Mg5SSe4 (Immm)

The starting structure is a calculated one from the Alexandria database (agm006090366).

The geometry is from r2SCAN (VASP, 520 eV cutoff) under symmetry constraints. Single-point runs followed with the hybrid HSE06 (VASP). Values from PBEsol (Quantum ESPRESSO) follow a separate relaxation.

Computing times, on virtual CPUs of a shared Intel Xeon server
Method | k-points | One run
r2SCAN (VASP) | 7×7×7 | not given
PBEsol (Quantum ESPRESSO) | 7×7×7 | 2 min on 8 CPUs
GLLB-SC (GPAW) | 7×7×7 | not given
OFR2 (VASP) | 7×7×7 | not given
HSE06 (VASP) | 4×4×4 | not given
DSH (VASP) | 4×4×4 | not given
One run is the wall time to compute the 10-atom cell from scratch, at fixed geometry with those k-points, plus any analysis of its bands, orbitals and charges, which differs between methods. One run of DSH (VASP) leaves out the run for its permittivity.

The formation energy's elemental references include the S8 molecule. The thermal expansion is from quasi-harmonic theory to first order, for the perfect crystal. Against 74 measured crystals, r2SCAN's mean coefficient was typically 10% off, and one time in ten 30% or more. PBEsol's was no worse, at 9% and 21%. The phonons were computed in supercells, with k-meshes of their own. The learned potential's expansion is only a rough guide: typically 10% off PBEsol's, and at times a third or more.

Method | Band gap (eV) | Formation energy (eV/atom) | Volume per atom (Å³) | Mean linear thermal expansion coefficient at 300 K (10⁻⁶/K)
r2SCAN | 2.47 | −1.497 | 19.81 | 16.8
HSE06 | 2.69 | n/a | n/a | n/a
PBEsol | 1.78 | −1.301 | 19.66 | 16.5

In r2SCAN the gap is direct; the valence edge is mainly Se p; the conduction edge is mainly Mg s. GLLB-SC in the program GPAW disagrees on the band gap, giving 3.97 eV.

At 0 K, r2SCAN finds no imaginary vibration at the zone centre.

{"space_group": "Immm (No. 71)", "abc_angstrom": [3.824, 5.414, 19.139], "angles": [90, 90, 90], "sites": [["Mg", "2a", 0, 0, 0], ["Mg", "4i", 0, 0, 0.2016], ["Mg", "4i", 0, 0, 0.4056], ["S", "2d", 0, 0.5, 0], ["Se", "4j", 0.5, 0, 0.0991], ["Se", "4j", 0, 0.5, 0.1979]]}